Relaxed structures: ZrSnSe4

A uniaxial stress strained a sheet of ZrSnSe4 along a shortest lattice vector. Positive strain is tensile. The atoms and the rest of the lattice relaxed, so that the only stress is the imposed one.

A sheet of ZrSnSe4, -1% uniaxial strain along a shortest lattice vector, relaxed in PBEsol (GPAW):
6
Lattice="0 -6.6991 0 3.6746 0 0 0 0 16.2676" pbc="T T F"
Se 1.837 -5.549 6.547
Se 0 -2.268 6.53
Zr 1.837 -3.35 8.134
Sn 0 0 8.134
Se 0 -4.431 9.738
Se 1.837 -1.15 9.721

A sheet of ZrSnSe4, -0.5% uniaxial strain along a shortest lattice vector, relaxed in PBEsol (GPAW):
6
Lattice="0 -6.6861 0 3.6932 0 0 0 0 16.2676" pbc="T T F"
Se 1.847 -5.543 6.548
Se 0 -2.267 6.533
Zr 1.847 -3.343 8.134
Sn 0 0 8.134
Se 0 -4.419 9.735
Se 1.847 -1.143 9.719

A sheet of ZrSnSe4, +0.5% uniaxial strain along a shortest lattice vector, relaxed in PBEsol (GPAW):
6
Lattice="0 -6.6556 0 3.7303 0 0 0 0 16.2676" pbc="T T F"
Se 0 -2.265 6.538
Se 1.865 -5.528 6.551
Zr 1.865 -3.328 8.134
Sn 0 0 8.134
Se 0 -4.391 9.729
Se 1.865 -1.128 9.716

A sheet of ZrSnSe4, +1% uniaxial strain along a shortest lattice vector, relaxed in PBEsol (GPAW):
6
Lattice="0 -6.6394 0 3.7488 0 0 0 0 16.2676" pbc="T T F"
Se 0 -2.263 6.541
Se 1.874 -5.52 6.552
Zr 1.874 -3.32 8.134
Sn 0 0 8.134
Se 0 -4.376 9.726
Se 1.874 -1.12 9.715

A sheet of ZrSnSe4, +1% uniaxial strain along a shortest lattice vector, other dimensions held, relaxed in PBEsol (GPAW):
6
Lattice="0 -6.6712 0 3.7488 0 0 0 0 16.2676" pbc="T T F"
Se 0 -2.272 6.545
Se 1.874 -5.543 6.557
Zr 1.874 -3.336 8.134
Sn 0 0 8.134
Se 0 -4.399 9.723
Se 1.874 -1.128 9.711
